Relaxed structures: Sr2AuAs

The crystal structure of Sr2AuAs was changed from Fm-3m to R3m or R-3m. The composition was held, and the atoms and the lattice relaxed within each structure's symmetry.

Sr2AuAs (Fm-3m), relaxed in vdW-DF3-opt1 (Quantum ESPRESSO):
{"group": "Fm-3m", "cell": {"a": 7.519}, "sites": [["As", "4b", 0, 0, 0.5], ["Au", "4a", 0, 0, 0], ["Sr", "8c", 0.25, 0.25, 0.25]]}

Sr2AuAs (Fm-3m), relaxed in LDA (Quantum ESPRESSO):
{"group": "Fm-3m", "cell": {"a": 7.406}, "sites": [["As", "4b", 0, 0, 0.5], ["Au", "4a", 0, 0, 0], ["Sr", "8c", 0.25, 0.25, 0.25]]}

Sr2AuAs (R3m), relaxed in PBEsol (VASP):
{"group": "R3m", "cell": {"a": 4.478, "c": 21.967}, "sites": [["As", "3a", 0, 0, 0.4059], ["Au", "3a", 0, 0, 0.5694], ["Sr", "3a", 0, 0, 0.8108], ["Sr", "3a", 0, 0, 0.9988]]}

Sr2AuAs (R3m), relaxed in vdW-DF3-opt1 (Quantum ESPRESSO):
{"group": "R3m", "cell": {"a": 4.467, "c": 22.025}, "sites": [["As", "3a", 0, 0, 0.4054], ["Au", "3a", 0, 0, 0.5703], ["Sr", "3a", 0, 0, 0.8108], ["Sr", "3a", 0, 0, 0.9985]]}

Sr2AuAs (R3m), relaxed in LDA (Quantum ESPRESSO):
{"group": "R3m", "cell": {"a": 4.414, "c": 21.462}, "sites": [["As", "3a", 0, 0, 0.4061], ["Au", "3a", 0, 0, 0.5691], ["Sr", "3a", 0, 0, 0.8121], ["Sr", "3a", 0, 0, 0.9977]]}

Sr2AuAs (R-3m), relaxed in vdW-DF3-opt1 (Quantum ESPRESSO):
{"group": "R-3m", "cell": {"a": 4.623, "c": 20.039}, "sites": [["As", "3b", 0, 0, 0.5], ["Au", "3a", 0, 0, 0], ["Sr", "6c", 0, 0, 0.2428]]}
